Relaxed structures: TiSSe

Biaxial strain was applied to a sheet of TiSSe in its plane. Positive strain is tensile. Only the atoms relaxed in the strained cells.

A sheet of TiSSe, +1% biaxial strain in its plane, relaxed in PBEsol (GPAW):
3
Lattice="3.4426 0 0 -1.7213 2.9814 0 0 0 15.9872" pbc="T T F"
Se 1.721 0.994 6.518
Ti 0 0 8.131
S 0 1.988 9.463

A sheet of TiSSe, +2% biaxial strain in its plane, relaxed in PBEsol (GPAW):
3
Lattice="3.4767 0 0 -1.7384 3.0109 0 0 0 15.9872" pbc="T T F"
Se 1.738 1.004 6.532
Ti 0 0 8.132
S 0 2.007 9.447

A sheet of TiSSe, +3% biaxial strain in its plane, relaxed in PBEsol (GPAW):
3
Lattice="3.5108 0 0 -1.7554 3.0405 0 0 0 15.9872" pbc="T T F"
Se 1.755 1.013 6.546
Ti 0 0 8.134
S 0 2.027 9.432
